Monoclinic Zn6AsP2Br3 from first principles

Zn6AsP2Br3 was modelled from Zn2AsBr (P2; itself made from HgS by substitution) by replacing 66.7% of the As by P in an ordered pattern.

The geometry is from PBEsol (VASP, 450 eV cutoff) under symmetry constraints. Single-point runs followed with the hybrid HSEsol (VASP).

Computing times, on virtual CPUs of a shared server
Method | k-points | One run
PBEsol (VASP) | 4×7×3 | 2.7 min on 4 CPUs
HSEsol (VASP) | 2×4×2 | 10 min on 12 CPUs
One run is the wall time to compute the 12-atom cell from scratch, at fixed geometry with those k-points, plus any analysis of its bands, orbitals and charges, which differs between methods.

A machine-learned potential finds that this structure, once disturbed, distorts and gains at least 21 meV per atom. The formation energy's elemental references include the Br2 molecule and orthorhombic P.

data_Zn6AsP2Br3
_symmetry_space_group_name_H-M 'P2'
_symmetry_Int_Tables_number 3
_cell_length_a 6.916
_cell_length_b 4.003
_cell_length_c 9.24
_cell_angle_alpha 90
_cell_angle_beta 90.65
_cell_angle_gamma 90
loop_
_atom_site_label
_atom_site_fract_x
_atom_site_fract_y
_atom_site_fract_z
Zn1 0 0.2798 0.5
Zn2 0.7065 0.735 0.2173
Zn3 0.3131 0.3466 0.1121
Zn4 0.5 0.2482 0.5
P1 0.2519 0.2324 0.6614
As1 0.5 0.9158 0
Br1 0 0.5532 0
Br2 0.2502 0.6875 0.3266

Band gap (eV): PBEsol gives 0.41, HSEsol gives 1.17
Formation energy (eV/atom): PBEsol gives −0.374
Volume per atom (Å³): PBEsol gives 21.32
Harmonic-mean electron mass (m_e): PBEsol gives 0.412
Harmonic-mean hole mass (m_e): PBEsol gives 0.28

In PBEsol the gap is indirect. The machine-learned potential SevenNet-l3i5 has no result, as it relaxes the crystal to another structure.